Relaxed structures: Cu2CdSiTe4

In Cu2CdSiTe4, one Te atom in 16 was replaced by Se or Bi. All runs used one cell of 32 atoms, in which the atoms and the lattice relaxed.

Se substituting for Te in Cu2CdSiTe4 (I-42m), 1 in 16, relaxed in r2SCAN:
32
Lattice="6.129 6.129 0 -6.1232 6.1232 -0.015 0.0173 6.1117 11.7726" pbc="T T T"
Si -3.035 9.164 0.01
Cd -0.005 6.134 0.051
Te -1.706 4.486 1.614
Te -4.474 7.763 1.588
Te 1.643 7.835 1.614
Te -1.634 10.603 1.588
Cu -0.012 3.075 2.925
Cu 3.054 6.141 2.925
Cu -3.162 6.077 3.042
Cu 0.052 9.291 3.042
Te 1.416 4.713 4.294
Te -1.394 7.523 4.277
Te 4.746 7.512 4.284
Se 1.377 10.881 4.356
Cd 3.019 9.239 5.791
Si 0.071 12.187 5.803
Si 0.006 6.123 5.876
Cd -3.05 9.179 5.871
Te 1.44 7.538 7.437
Te -1.348 10.819 7.425
Te 4.72 10.818 7.437
Te 1.439 13.606 7.425
Cu 0.039 9.175 8.834
Cu -3.024 12.237 8.774
Cu 3.082 12.219 8.834
Cu 0.021 15.282 8.774
Te -4.442 10.571 10.133
Te -1.636 7.765 10.179
Te 1.678 10.58 10.232
Te -1.62 13.878 10.171
Cd -6.095 12.224 11.74
Si -3.049 9.178 11.763

Se substituting for Te in Cu2CdSiTe4 (I-42m), 1 in 16, relaxed in PBEsol:
32
Lattice="6.0743 6.0743 0 -6.0692 6.0692 -0.015 0.0171 6.0573 11.6729" pbc="T T T"
Si -3.007 9.081 0.01
Cd -0.006 6.081 0.052
Te -1.688 4.461 1.616
Te -4.446 7.687 1.59
Te 1.614 7.762 1.616
Te -1.613 10.52 1.59
Cu -0.015 3.054 2.899
Cu 3.02 6.089 2.899
Cu -3.142 6.022 3.021
Cu 0.052 9.217 3.021
Te 1.414 4.661 4.245
Te -1.389 7.463 4.219
Te 4.695 7.454 4.231
Se 1.379 10.769 4.3
Cd 2.993 9.156 5.742
Si 0.005 6.069 5.827
Cd -3.019 9.093 5.818
Si 0.07 12.079 5.754
Te 1.437 7.48 7.389
Te -1.345 10.712 7.378
Te 4.669 10.711 7.389
Te 1.437 13.494 7.378
Cu -2.997 12.127 8.698
Cu 0.022 15.146 8.698
Cu 0.04 9.094 8.761
Cu 3.055 12.109 8.761
Te -4.411 10.485 10.03
Te -1.61 7.684 10.078
Te 1.653 10.496 10.135
Te -1.596 13.745 10.067
Cd -6.038 12.113 11.64
Si -3.021 9.095 11.663

Bi substituting for Te in Cu2CdSiTe4 (I-42m), 1 in 16, relaxed in r2SCAN:
32
Lattice="6.1183 6.1183 0 -6.1596 6.1596 0.004 -0.0244 6.1427 11.9442" pbc="T T T"
Si -3.077 3.077 0.002
Cd -0.044 12.281 0.034
Te -1.62 4.459 1.593
Te 1.659 7.738 1.593
Te -4.497 7.822 1.623
Te -1.704 10.615 1.623
Cu -2.966 6.212 2.895
Cu -0.093 9.085 2.895
Cu -0.013 3.031 3.029
Cu 3.087 6.131 3.029
Bi 1.412 10.825 4.205
Te 1.377 4.741 4.375
Te 4.697 7.54 4.441
Te -1.464 7.583 4.441
Cd 2.988 9.249 5.943
Si -0.016 6.135 6.008
Cd -3.148 9.266 6.032
Si 0.002 12.235 5.961
Te 1.383 7.551 7.601
Te -1.464 10.899 7.603
Te 4.685 10.853 7.601
Te 1.337 13.701 7.603
Cu -0.062 9.208 8.939
Cu 3.028 12.299 8.939
Cu -3.125 12.297 8.982
Cu -0.06 15.361 8.982
Te 1.617 10.62 10.291
Te -1.684 7.802 10.359
Te -4.526 10.644 10.374
Te -1.727 13.963 10.357
Si 3.006 9.231 11.928
Cd -0.039 12.276 11.89

Bi substituting for Te in Cu2CdSiTe4 (I-42m), 1 in 16, relaxed in PBEsol:
32
Lattice="6.0599 6.0599 0 -6.1046 6.1046 0.0049 -0.0271 6.087 11.8519" pbc="T T T"
Cd -0.048 12.168 0.038
Te -1.587 4.419 1.595
Te 1.641 7.647 1.595
Te -4.462 7.737 1.63
Te -1.677 10.522 1.63
Cu -2.92 6.156 2.861
Cu -0.096 8.98 2.861
Cu -0.009 2.995 3.009
Cu 3.065 6.069 3.009
Bi 1.4 10.719 4.145
Te 1.37 4.69 4.322
Te -1.467 7.527 4.404
Te 4.638 7.481 4.403
Cd 2.952 9.168 5.904
Si 0.001 12.119 5.911
Si -0.019 6.079 5.962
Cd -3.128 9.188 5.987
Te 1.375 7.496 7.558
Te 4.624 10.745 7.558
Te -1.465 10.797 7.558
Te 1.323 13.585 7.558
Cu -0.071 9.127 8.869
Cu -3.103 12.19 8.916
Cu 2.993 12.191 8.869
Cu -0.07 15.222 8.916
Te 1.587 10.533 10.19
Te -1.662 7.722 10.266
Te -4.5 10.56 10.279
Te -1.709 13.829 10.269
Si 2.969 9.151 11.837
Cd -0.043 12.163 11.797
Si -3.077 9.137 11.853
